Crystal record: Sb2SSeI2 (Pm)

The starting structure is a calculated one from the Open Quantum Materials Database.

The geometry is from rVV10 (our DFT code, 420 eV cutoff) under symmetry constraints. Single-point runs followed with the hybrid HSE06+D3(BJ) (our DFT code), the hybrid HISS+SOC (our DFT code) and TASK (VASP).

Computing times, on virtual CPUs of a shared AMD EPYC server
Method | k-points | One run
rVV10 (our DFT code) | 4×6×3 | 45 s on 1 CPU
TASK (VASP) | 4×6×3 | not given
HSE06+D3(BJ) (our DFT code) | 3×4×2 | 62 s on 1 CPU
HISS+SOC (our DFT code) | 3×4×2 | 4.5 min on 2 CPUs
One run is the wall time to compute the 6-atom cell from scratch, at fixed geometry with those k-points, plus any analysis of its bands, orbitals and charges, which differs between methods. Semilocal runs correct the energies, forces and stresses of HSE06+D3(BJ) (our DFT code) and HISS+SOC (our DFT code) for a coarse k-mesh, and a single run's time leaves them out.

The formation energy's elemental references include the I2 molecule and the S8 molecule. HISS is a doubly range-separated hybrid on PBE, with exact exchange only at middle range. TASK is a meta-GGA for band gaps, whose exchange depends strongly on the kinetic energy density, with LDA correlation. The HSE06+D3(BJ) k-mesh is coarse, which can put its gap about 0.05 eV off. The geometry comes from the rVV10 functional, which tends to make lattice constants too large, by up to about 3%.

Property | rVV10 | HSE06+D3(BJ) | HISS+SOC | TASK
Band gap (eV) | 0.80 | 1.39 | 1.35 | 1.59
Formation energy (eV/atom) | −0.509 | n/a | n/a | n/a
Volume per atom (Å³) | 34.16 | n/a | n/a | n/a
Harmonic-mean electron mass (m_e) | 0.220 | 0.251 | 0.257 | 0.311
Harmonic-mean hole mass (m_e) | 1.63 | 1.30 | 0.87 | 1.29
Highest TO phonon at Γ (cm⁻¹) | 255 | n/a | n/a | n/a

In rVV10 the gap is indirect; the valence edge is mainly Se p, I p and S p; the conduction edge is mainly Sb p. r2SCAN+D3(BJ) in the program VASP has no result, as it relaxes the crystal to another structure.

At 0 K, rVV10 finds almost no stiffness against one strain.

{"space_group": "Pm (No. 6)", "abc_angstrom": [6.451, 4.179, 7.608], "angles": [90, 92.33, 90], "sites": [["S", "1b", 0.7747, 0.5, 0.1551], ["Se", "1a", 0.2582, 0, 0.2826], ["Sb", "1a", 0.9804, 0, 0.0051], ["Sb", "1b", 0.019, 0.5, 0.4316], ["I", "1a", 0.7072, 0, 0.6001], ["I", "1b", 0.2886, 0.5, 0.836]]}